Relaxed structures: Sn2GeSi2

In Sn2GeSi2, every Si atom was replaced by C or Pb. Each began in the structure of Sn2GeSi2, and the atoms and the lattice relaxed within its symmetry.

Sn2GeSi2 (Imm2), relaxed in LDA (VASP):
{"group": "Imm2", "cell": {"a": 4.12, "b": 4.191, "c": 29.672}, "sites": [["Ge", "2a", 0, 0, 0.7457], ["Ge", "2a", 0, 0, 0.9537], ["Si", "2a", 0, 0, 0.16], ["Si", "2b", 0, 0.5, 0.2902], ["Si", "2b", 0, 0.5, 0.4983], ["Si", "2b", 0, 0.5, 0.702], ["Sn", "2a", 0, 0, 0.3405], ["Sn", "2a", 0, 0, 0.5486], ["Sn", "2b", 0, 0.5, 0.1096], ["Sn", "2b", 0, 0.5, 0.9015]]}

Sn2GeSi2 (Imm2), relaxed in r2SCAN+rVV10 (VASP):
{"group": "Imm2", "cell": {"a": 4.142, "b": 4.199, "c": 29.854}, "sites": [["Ge", "2b", 0, 0.5, 0.7459], ["Ge", "2b", 0, 0.5, 0.9538], ["Si", "2a", 0, 0, 0.2904], ["Si", "2a", 0, 0, 0.4981], ["Si", "2a", 0, 0, 0.7019], ["Si", "2b", 0, 0.5, 0.1599], ["Sn", "2a", 0, 0, 0.1093], ["Sn", "2a", 0, 0, 0.9014], ["Sn", "2b", 0, 0.5, 0.3408], ["Sn", "2b", 0, 0.5, 0.5485]]}

Sn2GeC2 (Imm2), unstable to distortion according to a learned potential, relaxed in r2SCAN (our DFT code) (doubtful: the cells may differ in a second way, such as a distortion that only some of them made, so their differences needn't come from the stated change):
{"group": "Imm2", "cell": {"a": 2.977, "b": 3.353, "c": 38.663}, "sites": [["C", "2a", 0, 0, 0.1849], ["C", "2b", 0, 0.5, 0.2667], ["C", "2b", 0, 0.5, 0.4974], ["C", "2b", 0, 0.5, 0.7053], ["Ge", "2a", 0, 0, 0.7368], ["Ge", "2a", 0, 0, 0.9678], ["Sn", "2a", 0, 0, 0.3033], ["Sn", "2a", 0, 0, 0.5348], ["Sn", "2b", 0, 0.5, 0.1444], ["Sn", "2b", 0, 0.5, 0.9087]]}

Sn2GeC2 (Imm2), unstable to distortion according to a learned potential, relaxed in PBEsol (our DFT code) (doubtful: the cells may differ in a second way, such as a distortion that only some of them made, so their differences needn't come from the stated change):
{"group": "Imm2", "cell": {"a": 2.971, "b": 3.33, "c": 36.443}, "sites": [["C", "2a", 0, 0, 0.2685], ["C", "2a", 0, 0, 0.5004], ["C", "2a", 0, 0, 0.7028], ["C", "2b", 0, 0.5, 0.1825], ["Ge", "2b", 0, 0.5, 0.7368], ["Ge", "2b", 0, 0.5, 0.9688], ["Sn", "2a", 0, 0, 0.1386], ["Sn", "2a", 0, 0, 0.9039], ["Sn", "2b", 0, 0.5, 0.3076], ["Sn", "2b", 0, 0.5, 0.5402]]}

Sn2GeC2 (Imm2), unstable to distortion according to a learned potential, relaxed in LDA (CP2K) (doubtful: the cells may differ in a second way, such as a distortion that only some of them made, so their differences needn't come from the stated change):
{"group": "Imm2", "cell": {"a": 2.931, "b": 3.3, "c": 36.583}, "sites": [["C", "2a", 0, 0, 0.1835], ["C", "2b", 0, 0.5, 0.2683], ["C", "2b", 0, 0.5, 0.4989], ["C", "2b", 0, 0.5, 0.7039], ["Ge", "2a", 0, 0, 0.7372], ["Ge", "2a", 0, 0, 0.9681], ["Sn", "2a", 0, 0, 0.3063], ["Sn", "2a", 0, 0, 0.5377], ["Sn", "2b", 0, 0.5, 0.1406], ["Sn", "2b", 0, 0.5, 0.9054]]}

Sn2GePb2 (Imm2), relaxed in PBEsol (our DFT code):
{"group": "Imm2", "cell": {"a": 4.583, "b": 4.604, "c": 33.052}, "sites": [["Ge", "2b", 0, 0.5, 0.7531], ["Ge", "2b", 0, 0.5, 0.9469], ["Pb", "2a", 0, 0, 0.3002], ["Pb", "2a", 0, 0, 0.4934], ["Pb", "2a", 0, 0, 0.7071], ["Pb", "2b", 0, 0.5, 0.1496], ["Sn", "2a", 0, 0, 0.0968], ["Sn", "2a", 0, 0, 0.9032], ["Sn", "2b", 0, 0.5, 0.3531], ["Sn", "2b", 0, 0.5, 0.5466]]}

Sn2GePb2 (Imm2), relaxed in LDA (VASP):
{"group": "Imm2", "cell": {"a": 4.56, "b": 4.574, "c": 32.736}, "sites": [["Ge", "2a", 0, 0, 0.7529], ["Ge", "2a", 0, 0, 0.947], ["Pb", "2a", 0, 0, 0.1499], ["Pb", "2b", 0, 0.5, 0.3001], ["Pb", "2b", 0, 0.5, 0.4937], ["Pb", "2b", 0, 0.5, 0.7065], ["Sn", "2a", 0, 0, 0.3529], ["Sn", "2a", 0, 0, 0.5469], ["Sn", "2b", 0, 0.5, 0.097], ["Sn", "2b", 0, 0.5, 0.9031]]}

Sn2GePb2 (Imm2), relaxed in r2SCAN+rVV10 (VASP):
{"group": "Imm2", "cell": {"a": 4.589, "b": 4.607, "c": 32.963}, "sites": [["Ge", "2a", 0, 0, 0.7529], ["Ge", "2a", 0, 0, 0.9469], ["Pb", "2a", 0, 0, 0.1498], ["Pb", "2b", 0, 0.5, 0.3002], ["Pb", "2b", 0, 0.5, 0.4938], ["Pb", "2b", 0, 0.5, 0.7065], ["Sn", "2a", 0, 0, 0.353], ["Sn", "2a", 0, 0, 0.5468], ["Sn", "2b", 0, 0.5, 0.0969], ["Sn", "2b", 0, 0.5, 0.9031]]}
